Computed properties of Fe4SnC2Se (P-6m2)

This crystal was built from V4SnC2Se (P-6m2) by replacing V by Fe.

The geometry is from r2SCAN (VASP, 520 eV cutoff) under symmetry constraints. Single-point runs followed with PBEsol+SOC (VASP). Values from PBEsol (VASP) and the machine-learned potential SevenNet-0 follow a separate relaxation.

Computing times, on virtual CPUs of a shared Intel Xeon server
Method | k-points | One run
r2SCAN (VASP) | 15×15×3 | not given
r2SCAN (GPAW) | 15×15×3 | 4.9 min on 8 CPUs
PBEsol (VASP) | 15×15×3 | not given
PBEsol+SOC (VASP) | 15×15×3 | not given
LAK (VASP) | 15×15×3 | not given
rMS-RPBEl (VASP) | 15×15×3 | not given
SevenNet-0 | n/a | under 1 s on 1 CPU
PBEsol+DMFT (w2dynamics) | 18×18×4 | not given
One run is the wall time to compute the 8-atom cell from scratch, at fixed geometry with those k-points, plus any analysis of its bands, orbitals and charges, which differs between methods. DMFT's k-points and times are for primitive cells, which can have fewer atoms, and one run covers its bands and all the iterations of its loop.

r2SCAN tends to overstate a metal's moments. The formation energy's elemental references include diamond-cubic C. The density of states is a broadened average over interpolated bands, and can be 20% or more from the value at the Fermi level itself. Bulk Fe4SnC2Se was computed with parallel spins. At its relaxed geometry under PBEsol, the lower of two antiparallel starts ends within 15 meV per magnetic atom, so the true order is left open. That test may not hold for r2SCAN, which finds much larger moments.

Hexagonal, P-6m2 (No. 187), with a = 3.097 Å, c = 11.597 Å
C 2h (1/3, 2/3, 0.2450)
Fe 2i (2/3, 1/3, 0.3397), 2g (0, 0, 0.1846)
Se 1b (0, 0, 1/2)
Sn 1e (2/3, 1/3, 0)

At 0 K, SevenNet-0 finds it unstable, with imaginary vibration at the zone centre (down to 35i cm⁻¹). In r2SCAN it is unstable against its elements.

Property | r2SCAN | PBEsol | PBEsol+SOC | SevenNet-0
Formation energy (eV/atom) | 0.342 | 0.087 | n/a | 0.066
Spin moment per atom (μB) | 0.77 | 0.47 | 0.58 | n/a
Volume per atom (Å³) | 12.04 | 11.38 | n/a | 11.98
Density of states at E_F (states/eV per atom) | 0.67 | 0.78 | 0.79 | n/a

It has no band gap in r2SCAN, and the states at the Fermi level are mainly Fe d. LAK in the program VASP disagrees on the spin moment per atom, giving 1.00 μB. Dynamical mean-field theory (PBEsol+DMFT in w2dynamics; U = 6.6 eV and J = 0.82 eV on Fe d; a static U of 3 eV on Se p) describes the paramagnet at 600 K. Such results depend on U and J, and some true Mott insulators stay metals. The paramagnet is a metal whose quasiparticles are damped, so its mass enhancement is rough. It has a mass enhancement of 2.2 and unscreened d moments of up to 1.2 μB.